Magnetic moments of NaLiNi2F7 (C2/m)

The starting structure is that of Na2Fe2F7 (Imm2), with Fe replaced by Ni, and the Na on one of its sites replaced by Li.

VASP relaxed the atoms and the lattice in PBE+U, with PBE PAW potentials (Li_sv, F, Na_pv, Ni_pv), a 520 eV cutoff, Gaussian smearing of 0.05 eV, U = 6.2 eV on Ni d and 4×4×4 k-points along the computed cell's own vectors. r2SCAN was run once at that geometry, with no U, from the same starting spins. The spins are collinear and spin–orbit coupling is left out, so no moment has an orbital part. An atom's moment is the part within a sphere round it, so the atoms' moments needn't add up to the cell's. In a test, such moments on V to Ni lay typically 0.2 to 0.4 μB from measured ordered moments. In a test, a search of spin orders like the one below ended with antiparallel spins for three in four known antiferromagnets, and with parallel ones for seven in eight ferromagnets.

Computing times, on virtual CPUs of a shared server
Method | k-points | Work | Runs | Total CPU time
PBE+U (VASP) | 4×4×4 | 1 cell of 22 atoms, relaxed | 20 | 51 h
r2SCAN (VASP) | 4×4×4 | 1 cell of 22 atoms, fixed geometry | 1 | 3.7 h
A total includes any relaxation, mostly from another method's geometry, and further runs for band edges, spin states, other properties or references, whose cells and meshes can differ.

A machine-learned potential finds that the relaxed structure, once disturbed, distorts and gains about 17 meV per atom or more. The PBE+U formation energy is against the pure elements, each relaxed by the same method but with no U on Ni. It includes the fitted corrections of Wang et al. (2021) that the Materials Project uses: −0.462 eV for each F and −2.541 eV for each Ni. In a test on known compounds, such values lay typically 0.05 eV per atom from measured enthalpies, and over 0.18 in one case of ten. It doesn't show whether the crystal is stable against other compounds.

The crystal is monoclinic (C2/m). Its 22-atom cell in JSON:
{"lattice_angstrom": [[-3.5494, 5.0564, 3.7556], [3.5494, -5.0697, 3.7734], [3.5494, 5.0697, -3.7734]], "species": ["Li", "Li", "F", "F", "F", "F", "F", "F", "F", "F", "F", "F", "F", "F", "F", "F", "Na", "Na", "Ni", "Ni", "Ni", "Ni"], "fractional": [[0.3878, 0.1378, 0.75], [0.3878, 0.6378, 0.25], [0.5208, 0.8649, 0.6559], [0.2208, 0.8592, 0.3616], [0.2128, 0.3797, 0.4329], [0.9202, 0.7588, 0.5565], [0.9202, 0.3637, 0.1614], [0.2128, 0.7798, 0.833], [0.5627, 0.4957, 0.667], [0.8553, 0.9118, 0.3386], [0.8553, 0.5167, 0.9435], [0.5627, 0.8958, 0.0671], [0.9943, 0.9987, 0.9956], [0.2547, 0.4106, 0.8441], [0.5547, 0.4163, 0.1384], [0.7812, 0.2768, 0.5044], [0.8878, 0.1378, 0.75], [0.3878, 0.1378, 0.25], [0.3878, 0.6378, 0.75], [0.8878, 0.6378, 0.25], [0.8878, 0.6378, 0.75], [0.8878, 0.1378, 0.25]]}

Spin moments in μB, in the same order of atoms:
PBE+U: 0.00 0.00 0.11 −0.09 0.12 −0.08 −0.08 0.12 0.12 −0.08 −0.08 0.12 0.05 0.11 −0.09 0.05 0.00 0.00 2.34 −2.31 1.83 1.83
r2SCAN: 0.00 0.00 0.10 −0.08 0.12 −0.06 −0.06 0.12 0.12 −0.06 −0.06 0.12 0.09 0.10 −0.08 0.09 0.00 0.00 2.09 −2.11 1.80 1.80

Property | Method and value
Net spin moment of the 22-atom cell | PBE+U gives 4.00 μB, r2SCAN gives 4.12 μB
Formation energy | PBE+U gives −2.436 eV/atom
Volume | PBE+U gives 12.30 Å³ per atom

In PBE+U the state given has antiparallel spins that don't cancel, and a gap at the computed k-points. Its spins started with sizes of 3 μB on Ni. The crystal was first relaxed from a start with parallel spins, and two other patterns of signs were then tried at that geometry. The lower lay 21 meV per atom of Ni below the first state, so it was relaxed in its turn and is the one given. The first had parallel spins, with a net moment of 10.00 μB for this cell. An order that wasn't tried may lie lower. The same was done from low starting moments on Ni, which ended 3 meV per atom higher, with up to 1.8 μB on Ni. The relaxation kept the symmetry of the atoms and their starting spins. Any distortions of under 0.02 Å were then averaged out. The crystal started in the space group Imm2 and ended in C2/m. That change may belong to this one state at 0 K, and need not be seen in a sample.